Monoclinic Mg2CdCuZn4O8 from first principles

Mg2CdCuZn4O8 was modelled from MgCdZn2O4 (Pm; itself made from ZnO by substitution) by replacing 50% of the Cd by Cu in an ordered pattern.

How was it computed?
VASP relaxed the cell in LDA, with PBE PAW potentials (O, Mg, Cu, Zn, Cd), a 520 eV cutoff, Gaussian smearing of 0.1 eV. That geometry also served for local-orbital PBE+U+D3(BJ) (GPAW; U = 5.0 eV on Cu 3d).

Computing times, on virtual CPUs of a shared server
Method | k-points | One run
LDA (VASP) | 6×9×3 | not given
PBE+U+D3(BJ) (GPAW) | 6×9×3 | 20 min on 8 CPUs
One run is the wall time to compute the 16-atom cell from scratch, at fixed geometry with those k-points, plus any analysis of its bands, orbitals and charges, which differs between methods.

The spins were started parallel, and another order may lie lower.

Where are the atoms?
Monoclinic, Pm (No. 6), with a = 5.217 Å, b = 3.244 Å, c = 11.202 Å, β = 90.8°
O 1b (0.877, 1/2, 0.8426), 1a (0.376, 0, 0.9129), 1a (0.878, 0, 0.6046), 1b (0.383, 1/2, 0.6697), 1b (0.869, 1/2, 0.3126), 1a (0.422, 0, 0.4189), 1a (0.867, 0, 0.0762), 1b (0.371, 1/2, 0.1609)
Mg 1a (0.503, 0, 0.5910), 1b (0.500, 1/2, 0.3266)
Zn 1b (0.499, 1/2, 0.8375), 1b (0.010, 1/2, 0.6806), 1a (0.492, 0, 0.0793), 1b (0.996, 1/2, 0.1518)
Cu 1a (0.995, 0, 0.9133)
Cd 1a (0.003, 0, 0.4214)

What is known of its stability?
At 0 K, the machine-learned potential SevenNet-0 finds no imaginary vibration in a supercell of 64 atoms.

What does the calculation predict?
Property | Method and value
Band gap (eV) | LDA gives 0.00, PBE+U+D3(BJ) gives 0.80
Formation energy (eV/atom) | LDA gives −1.812
Spin moment per atom (μB) | LDA gives 0.06, PBE+U+D3(BJ) gives 0.06
Volume per atom (Å³) | LDA gives 11.85

It has no band gap in LDA, and the states at the Fermi level are mainly Cu d and O p. The machine-learned potential SevenNet-0 disagrees on the volume per atom, giving 12.79 Å³.